Relaxed structures: FeCo5Ni12

Films of FeCo5Ni12 were cut with (010) or (100) faces. Each has the bulk's composition, and bare surfaces. Indices refer to the conventional cell of the ordered crystal (Cmmm). On the tetragonal axes of the simpler crystal in which Fe and Co aren't told apart, (010) is of the type {001} and (100) is of the type {110}. The in-plane lattice was held at the bulk's, and all atoms relaxed.

The (010) surface of FeCo5Ni12 (Cmmm), 10.5 Å film, spin-polarized, relaxed in r2SCAN:
36
Lattice="3.4616 0 0 0 10.4522 0 0 0 21.7061" pbc="T T F"
Ni 0 0 6.541
Ni 1.731 1.724 6.526
Ni 0 3.463 6.514
Ni 1.731 5.226 6.516
Ni 0 6.989 6.514
Ni 1.731 8.728 6.526
Co 1.731 0 8.217
Co 0 1.743 8.202
Co 1.731 3.459 8.195
Fe 0 5.226 8.196
Co 1.731 6.993 8.195
Co 0 8.709 8.202
Ni 0 0 9.97
Ni 1.731 1.738 9.972
Ni 0 3.48 9.968
Ni 1.731 5.226 9.964
Ni 0 6.972 9.968
Ni 1.731 8.714 9.972
Ni 1.731 0 11.742
Ni 0 1.746 11.738
Ni 1.731 3.488 11.734
Ni 0 5.226 11.737
Ni 1.731 6.965 11.734
Ni 0 8.706 11.738
Fe 0 0 13.51
Co 1.731 1.767 13.511
Co 0 3.483 13.504
Co 1.731 5.226 13.489
Co 0 6.969 13.504
Co 1.731 8.685 13.511
Ni 1.731 0 15.19
Ni 0 1.763 15.192
Ni 1.731 3.502 15.18
Ni 0 5.226 15.165
Ni 1.731 6.95 15.18
Ni 0 8.689 15.192

The (010) surface of FeCo5Ni12 (Cmmm), 10.5 Å film, spin-polarized, relaxed in PBEsol:
36
Lattice="3.4504 0 0 0 10.3963 0 0 0 21.7061" pbc="T T F"
Ni 0 0 6.578
Ni 1.725 1.722 6.569
Ni 0 3.455 6.557
Ni 1.725 5.198 6.555
Ni 0 6.941 6.557
Ni 1.725 8.674 6.569
Co 1.725 0 8.237
Co 0 1.733 8.227
Co 1.725 3.445 8.223
Fe 0 5.198 8.219
Co 1.725 6.952 8.223
Co 0 8.663 8.227
Ni 0 0 9.968
Ni 1.725 1.732 9.971
Ni 0 3.464 9.965
Ni 1.725 5.198 9.966
Ni 0 6.933 9.965
Ni 1.725 8.664 9.971
Ni 1.725 0 11.74
Ni 0 1.734 11.741
Ni 1.725 3.466 11.735
Ni 0 5.198 11.738
Ni 1.725 6.93 11.735
Ni 0 8.662 11.741
Fe 0 0 13.487
Co 1.725 1.753 13.483
Co 0 3.465 13.479
Co 1.725 5.198 13.469
Co 0 6.931 13.479
Co 1.725 8.643 13.483
Ni 0 1.743 15.149
Ni 1.725 3.476 15.138
Ni 0 5.198 15.128
Ni 1.725 6.92 15.138
Ni 0 8.653 15.149
Ni 1.725 0 15.151

The (100) surface of FeCo5Ni12 (Cmmm), 10.4 Å film, spin-polarized, relaxed in r2SCAN:
36
Lattice="3.4616 0 0 0 10.5644 0 0 0 21.7076" pbc="T T F"
Co 1.731 5.282 6.419
Co 0 0 6.549
Ni 1.731 1.746 6.581
Ni 0 3.485 6.552
Ni 0 7.079 6.552
Ni 1.731 8.818 6.581
Ni 1.731 3.511 8.232
Fe 0 5.282 8.183
Ni 1.731 7.053 8.232
Co 1.731 0 8.272
Ni 0 1.74 8.256
Ni 0 8.824 8.256
Co 0 0 10.004
Ni 1.731 1.757 9.998
Ni 0 3.526 9.977
Co 1.731 5.282 9.995
Ni 0 7.038 9.977
Ni 1.731 8.808 9.998
Co 1.731 0 11.713
Ni 0 1.756 11.731
Ni 1.731 3.525 11.71
Co 0 5.282 11.703
Ni 1.731 7.039 11.71
Ni 0 8.808 11.731
Co 1.731 5.282 13.435
Fe 0 0 13.525
Ni 1.731 1.771 13.476
Ni 0 3.542 13.452
Ni 0 7.022 13.452
Ni 1.731 8.793 13.476
Ni 1.731 3.536 15.126
Ni 1.731 7.028 15.126
Ni 0 1.797 15.156
Co 0 5.282 15.159
Ni 0 8.768 15.156
Co 1.731 0 15.288

The (100) surface of FeCo5Ni12 (Cmmm), 10.4 Å film, spin-polarized, relaxed in PBEsol:
36
Lattice="3.4504 0 0 0 10.4768 0 0 0 21.7076" pbc="T T F"
Co 0 0 6.59
Ni 1.725 1.736 6.578
Ni 0 3.483 6.567
Co 1.725 5.238 6.557
Ni 0 6.994 6.567
Ni 1.725 8.741 6.578
Co 1.725 0 8.218
Ni 1.725 3.5 8.248
Fe 0 5.238 8.207
Ni 1.725 6.976 8.248
Ni 0 1.724 8.258
Ni 0 8.753 8.258
Co 0 0 10.012
Ni 1.725 1.731 9.993
Ni 0 3.507 9.985
Co 1.725 5.238 10.018
Ni 0 6.97 9.985
Ni 1.725 8.746 9.993
Co 1.725 0 11.69
Ni 0 1.731 11.722
Ni 1.725 3.508 11.714
Co 0 5.238 11.696
Ni 1.725 6.969 11.714
Ni 0 8.746 11.722
Ni 0 3.515 13.45
Ni 0 6.962 13.45
Fe 0 0 13.501
Ni 1.725 1.738 13.459
Co 1.725 5.238 13.489
Ni 1.725 8.739 13.459
Ni 0 1.755 15.14
Ni 1.725 3.503 15.13
Co 0 5.238 15.118
Ni 1.725 6.974 15.13
Ni 0 8.721 15.14
Co 1.725 0 15.15
